SrPtGa (P-6m2)

SrPtGa was derived from SrPtZn (P-6m2) by replacing Zn by Ga.

The geometry is from r2SCAN (our DFT code, 500 eV cutoff) under symmetry constraints. Values from PBEsol (our DFT code) follow a separate relaxation.

Computing times, on virtual CPUs of a shared AMD EPYC server
Method | k-points | One run
r2SCAN (our DFT code) | 9×9×8 | 20 s on 1 CPU
PBEsol (our DFT code) | 9×9×8 | 16 s on 1 CPU
r2SCAN+SOC (VASP) | 9×9×8 | not given
mBEEF (VASP) | 9×9×8 | not given
HSE06 (our DFT code) | 7×7×7 | 37 s on 2 CPUs
One run is the wall time to compute the 3-atom cell from scratch, at fixed geometry with those k-points, plus any analysis of its bands, orbitals and charges, which differs between methods.

The plasma energy is the unscreened one, from the bands' slopes on the Fermi surface, which was sampled on a fine grid of its own, and not on the k-mesh. It is not the plasmon's energy, which is shifted by transitions between bands. Among metals that have been measured, Drude fits to optical data mostly come within 10% of such values for simple and noble metals. They are up to about 40% lower for transition metals and their compounds, and lower still for strongly correlated ones. The mean over directions is a root mean square, and can be far from the value in any one direction: here the values in the basal plane and along c differ by a factor of up to 1.6. Spin-orbit coupling can matter with Pt: in tests on metals with 5d elements, it lowered the plasma energy by 5% typically and 17% at most. The resistivity is only the part that phonons cause in a perfect, ordered crystal, by the Boltzmann equation with harmonic phonons and no thermal expansion. In tests, half of 74 compounds measured 1.1 to 2 times r2SCAN's value, or 1.2 to 2.1 times PBEsol's, in part from their defects. A quarter measured more, carbides often several times as much, and a few about a third less than was computed. Spin-orbit coupling is left out, and can matter with Pt: in tests with Ta, W, Re, Ir and Pt, leaving it out put the resistivity 4 to 36% low. The mean over directions is the inverse of the mean conductivity, and is near a polycrystal's value.

Hexagonal, P-6m2 (No. 187), with a = 4.301 Å, c = 4.556 Å
Ga 1f (2/3, 1/3, 1/2)
Sr 1a (0, 0, 0)
Pt 1d (1/3, 2/3, 1/2)

Formation energy (eV/atom): r2SCAN gives −0.893, PBEsol gives −0.773
Volume per atom (Å³): r2SCAN gives 24.33, PBEsol gives 23.63
Resistivity from phonons at 300 K (mean over directions), in μΩ cm: r2SCAN gives 23.77, PBEsol gives 23.34
Drude plasma energy (mean over directions), in eV: r2SCAN gives 5.49, PBEsol gives 5.34

It has no band gap in r2SCAN. It has none in HSE06 either.

At 0 K, r2SCAN finds no imaginary vibration in a supercell of 144 atoms.